Relaxed structures: NbV5

Films of NbV5 with (10-10) faces were cut to different thicknesses. Each has the bulk's composition, and bare surfaces. Indices refer to the conventional cell of the ordered crystal (P-3m1). On the cubic axes of the simpler crystal in which V and Nb aren't told apart, (10-10) is of the type {211}. The in-plane lattice was held at the bulk's, and all atoms relaxed.

The (10-10) surface of NbV5 (P-3m1), 3.7 Å film, relaxed in r2SCAN (VASP):
6
Lattice="4.3073 0 0 0 5.2663 0 0 0 15.4655" pbc="T T F"
V 0 3.511 6.629
V 0 1.035 6.741
Nb 2.154 0 7.733
V 2.154 2.633 7.733
V 0 4.231 8.724
V 0 1.756 8.836

The (10-10) surface of NbV5 (P-3m1), 3.7 Å film, relaxed in PBEsol (VASP):
6
Lattice="4.2712 0 0 0 5.2185 0 0 0 15.4655" pbc="T T F"
V 0 1.016 6.73
V 0 3.469 6.651
Nb 2.136 0 7.733
V 2.136 2.609 7.733
V 0 4.203 8.736
V 0 1.749 8.815

The (10-10) surface of NbV5 (P-3m1), 7.4 Å film, relaxed in r2SCAN (VASP):
12
Lattice="4.3073 0 0 0 5.2663 0 0 0 19.1639" pbc="T T F"
V 0 1.192 6.658
V 0 3.498 6.709
Nb 2.154 0.021 7.664
V 2.154 2.642 7.758
V 0 4.371 8.927
V 0 1.803 8.962
V 2.154 0.895 10.237
V 2.154 3.463 10.202
V 0 2.624 11.406
Nb 0 5.245 11.5
V 2.154 1.768 12.455
V 2.154 4.074 12.506

The (10-10) surface of NbV5 (P-3m1), 7.4 Å film, relaxed in PBEsol (VASP):
12
Lattice="4.2712 0 0 0 5.2185 0 0 0 19.1639" pbc="T T F"
V 0 1.162 6.682
V 0 3.463 6.734
Nb 2.136 0.018 7.681
V 2.136 2.615 7.779
V 0 4.332 8.939
V 0 1.783 8.974
V 2.136 0.887 10.224
V 2.136 3.436 10.19
V 0 2.604 11.385
Nb 0 5.201 11.483
V 2.136 1.755 12.43
V 2.136 4.057 12.482

The (10-10) surface of NbV5 (P-3m1), 11.1 Å film, relaxed in r2SCAN (VASP):
18
Lattice="4.3073 0 0 0 5.2663 0 0 0 22.8622" pbc="T T F"
V 0 1.242 6.616
V 0 3.488 6.698
Nb 2.154 0.051 7.666
V 2.154 2.652 7.775
V 0 4.399 8.895
V 0 1.844 8.98
V 2.154 0.938 10.202
V 2.154 3.498 10.216
Nb 0 0 11.431
V 0 2.633 11.431
V 2.154 1.768 12.646
V 2.154 4.328 12.66
V 0 3.423 13.882
V 0 0.867 13.967
V 2.154 2.614 15.088
Nb 2.154 5.215 15.196
V 0 1.779 16.165
V 0 4.024 16.246

The (10-10) surface of NbV5 (P-3m1), 11.1 Å film, relaxed in PBEsol (VASP):
18
Lattice="4.2712 0 0 0 5.2185 0 0 0 22.8622" pbc="T T F"
V 0 1.209 6.661
V 0 3.459 6.738
Nb 2.136 0.05 7.697
V 2.136 2.629 7.808
V 0 4.359 8.923
V 0 1.822 8.999
V 2.136 0.932 10.214
V 2.136 3.471 10.218
Nb 0 0 11.431
V 0 2.609 11.431
V 2.136 1.747 12.645
V 2.136 4.286 12.648
V 0 0.859 13.939
V 0 3.397 13.863
V 2.136 2.589 15.054
Nb 2.136 5.169 15.165
V 0 1.759 16.124
V 0 4.01 16.201

The (10-10) surface of NbV5 (P-3m1), 14.8 Å film, relaxed in r2SCAN (VASP):
24
Lattice="4.3073 0 0 0 5.2663 0 0 0 26.5605" pbc="T T F"
V 0 1.208 6.594
V 0 3.43 6.675
Nb 2.154 5.257 7.638
V 2.154 2.591 7.742
V 0 4.348 8.878
V 0 1.792 8.959
V 2.154 0.897 10.173
V 2.154 3.45 10.191
V 0 2.614 11.423
Nb 0 5.247 11.416
V 2.154 4.338 12.633
V 2.154 1.809 12.652
V 0 0.928 13.928
V 0 3.457 13.909
Nb 2.154 0.019 15.144
V 2.154 2.652 15.138
V 0 1.816 16.369
V 0 4.369 16.387
V 2.154 3.474 17.602
V 2.154 0.918 17.682
V 0 2.675 18.818
Nb 0 0.009 18.923
V 2.154 1.837 19.885
V 2.154 4.059 19.967

The (10-10) surface of NbV5 (P-3m1), 14.8 Å film, relaxed in PBEsol (VASP):
24
Lattice="4.2712 0 0 0 5.2185 0 0 0 26.5605" pbc="T T F"
V 0 1.172 6.655
V 0 3.402 6.73
Nb 2.136 5.212 7.688
V 2.136 2.574 7.791
V 0 4.314 8.927
V 0 1.778 8.997
V 2.136 0.897 10.206
V 2.136 3.428 10.217
V 0 2.595 11.437
Nb 0 5.202 11.434
V 2.136 4.299 12.643
V 2.136 1.787 12.659
V 0 0.919 13.917
V 0 3.432 13.901
Nb 2.136 0.016 15.127
V 2.136 2.624 15.124
V 0 1.791 16.343
V 0 4.322 16.354
V 2.136 0.904 17.634
V 2.136 3.441 17.564
V 0 2.645 18.769
Nb 0 0.006 18.872
V 2.136 1.817 19.83
V 2.136 4.047 19.906
